Crystal record: K2HfF4Cl2 (C2/m)

The starting structure is a calculated one from the Alexandria database (agm004565856).

We optimised the atoms and lattice with plane-wave r2SCAN in our DFT code, keeping the symmetry. We then ran the hybrid HSE06 (our DFT code) on the result. For comparison we relaxed it with PBEsol (our DFT code).

Computing times, on virtual CPUs of a shared AMD EPYC server
Method | k-points | One run
r2SCAN (our DFT code) | 5×5×5 | 56 s on 1 CPU
PBEsol (our DFT code) | 5×5×5 | 31 s on 1 CPU
r2SCAN+SOC (our DFT code) | 5×5×5 | 60 s on 2 CPUs
DD-PBE0 (our DFT code) | 3×3×3 | 52 s on 1 CPU
HSE06 (our DFT code) | 3×3×3 | 51 s on 1 CPU
One run is the wall time to compute the 9-atom cell from scratch, at fixed geometry with those k-points, plus any analysis of its bands, orbitals and charges, which differs between methods. One run of DD-PBE0 (our DFT code) leaves out the run for its permittivity. Semilocal runs correct the energies, forces and stresses of HSE06 (our DFT code) for a coarse k-mesh, and a single run's time leaves them out.

The HSE06 k-mesh is coarse, which can put its gap about 0.05 eV off.

data_K2HfF4Cl2
_symmetry_space_group_name_H-M 'C2/m'
_symmetry_Int_Tables_number 12
_cell_length_a 12.016
_cell_length_b 6.044
_cell_length_c 5.079
_cell_angle_alpha 90
_cell_angle_beta 94.13
_cell_angle_gamma 90
loop_
_atom_site_label
_atom_site_fract_x
_atom_site_fract_y
_atom_site_fract_z
F1 0.0488 0.2395 0.2503
Cl1 0.8109 0 0.1766
K1 0.3648 0 0.3546
Hf1 0 0 0

K has 4 F at 2.70 to 2.80 Å; Hf has 2 Cl at 2.50 and 4 F at 1.99 Å.

Band gap (eV): r2SCAN gives 6.29, HSE06 gives 7.36, PBEsol gives 5.72
Formation energy (eV/atom): r2SCAN gives −3.214, PBEsol gives −2.952
Volume per atom (Å³): r2SCAN gives 20.44, PBEsol gives 20.48
Mean static permittivity: r2SCAN gives 7.0, PBEsol gives 8.0
Bulk modulus (GPa): PBEsol gives 17
Harmonic-mean electron mass (m_e): r2SCAN gives 3.534, HSE06 gives 2.892, PBEsol gives 2.989

In r2SCAN the gap is nearly direct; the valence edge is mainly Cl p; the conduction edge is mainly Hf d. In GPAW, PBEsol gives a harmonic-mean electron mass of 3.342 m_e (while in our DFT code it gives 2.989 m_e). The hybrid DD-PBE0 in our DFT code disagrees on the band gap, giving 9.89 eV.

At 0 K, r2SCAN finds no imaginary vibration at the zone centre.